Computed properties of MgNb2S6 (P42/mnm)

MgNb2S6 was built from MgNb2O6 (P42/mnm; itself made from MgTa2O6 by substitution) by replacing O by S.

Method
We optimised the atoms and lattice with plane-wave PBE in Quantum ESPRESSO, keeping the symmetry. For comparison we relaxed it with the machine-learned potential SevenNet-0.

Computing times, on virtual CPUs of a shared server
Method | k-points | One run
PBE (Quantum ESPRESSO) | 5×5×3 | 2.4 min on 8 CPUs
SevenNet-0 | n/a | under 1 s on 1 CPU
One run is the wall time to compute the 18-atom cell from scratch, at fixed geometry with those k-points, plus any analysis of its bands, orbitals and charges, which differs between methods.

A machine-learned potential finds that this structure, once disturbed, distorts and gains at least 25 meV per atom. The formation energy's elemental references include the S8 molecule.

Structure
data_MgNb2S6
_symmetry_space_group_name_H-M 'P42/mnm'
_symmetry_Int_Tables_number 136
_cell_length_a 6.029
_cell_length_b 6.029
_cell_length_c 10.629
_cell_angle_alpha 90
_cell_angle_beta 90
_cell_angle_gamma 90
loop_
_atom_site_label
_atom_site_fract_x
_atom_site_fract_y
_atom_site_fract_z
S1 0.2964 0.2964 0.3238
S2 0.3073 0.3073 0
Mg1 0 0 0
Nb1 0 0 0.3302

Mg has 6 S at 2.55 to 2.62 Å; Nb has 6 S at 2.39 to 2.53 Å.

Properties
Formation energy (eV/atom): PBE gives −0.860, SevenNet-0 gives −0.835
Volume per atom (Å³): PBE gives 21.46, SevenNet-0 gives 21.65

It has no band gap in PBE.

Stability
At 0 K, SevenNet-0 finds it unstable, with imaginary vibration at the zone centre (down to 103i cm⁻¹).